Computed properties of CdNS3 (R-3)

CdNS3 was built from CdPSe3 (R-3) by replacing P by N, then replacing Se by S.

Method
Structure relaxed by r2SCAN+D3(BJ) in our DFT code. Relaxed separately: the hybrid HSE06+D3(BJ) (our DFT code) and rVV10 (our DFT code).

Computing times, on virtual CPUs of a shared AMD EPYC server
Method | k-points | One run
r2SCAN+D3(BJ) (our DFT code) | 6×6×6 | 41 s on 1 CPU
rVV10 (our DFT code) | 6×6×6 | 25 s on 1 CPU
r2SCAN (our DFT code) | 6×6×6 | 77 s on 1 CPU
TASK (VASP) | 6×6×6 | not given
HISS (our DFT code) | 6×6×6 | 53 s on 6 CPUs
HSE06+D3(BJ) (our DFT code) | 6×6×6 | 34 s on 6 CPUs
One run is the wall time to compute the 10-atom cell from scratch, at fixed geometry with those k-points, plus any analysis of its bands, orbitals and charges, which differs between methods.

The formation energy's elemental references include the S8 molecule. HSE06+D3(BJ) (our DFT code): In tests on layered crystals, this functional made a layer's own lattice about 1% too small, and put the layers about 3% too close. HSE06+D3(BJ) tends to make a metal's bands too wide and its moments too large, so a GGA is often nearer to measurement. The density of states is a broadened average over interpolated bands, and can be 20% or more from the value at the Fermi level itself.

Structure
The crystal is trigonal (R-3). Its primitive cell in extended XYZ format, in Å:
10
Lattice="2.8977 1.673 6.259 -2.8977 1.673 6.259 0 -3.3459 6.259" pbc="T T T"
N 0 0 10.897
N 0 0 7.88
S 1.662 0.323 7.723
S -1.662 -0.323 11.054
S -0.552 -1.601 7.723
S 0.552 1.601 11.054
S -1.111 1.278 7.723
S 1.111 -1.278 11.054
Cd 0 0 15.136
Cd 0 0 3.641

Stability
At 0 K, r2SCAN+D3(BJ) finds no imaginary vibration at the zone centre. In r2SCAN+D3(BJ) it is unstable against its elements.

Properties
Formation energy (eV/atom): r2SCAN+D3(BJ) gives 0.061, HSE06+D3(BJ) gives 0.079, rVV10 gives 0.066
Volume per atom (Å³): r2SCAN+D3(BJ) gives 18.20, HSE06+D3(BJ) gives 17.51, rVV10 gives 19.00
Bulk modulus (GPa): rVV10 gives 41
Density of states within 0.4 eV of E_F (states/eV per atom): r2SCAN+D3(BJ) gives 0.16, HSE06+D3(BJ) gives 0.12, rVV10 gives 0.18
Shear modulus (GPa): rVV10 gives 16

It has no band gap in r2SCAN+D3(BJ), and the states at the Fermi level are mainly S p and N p. It has none in HISS or HSE06+D3(BJ) either.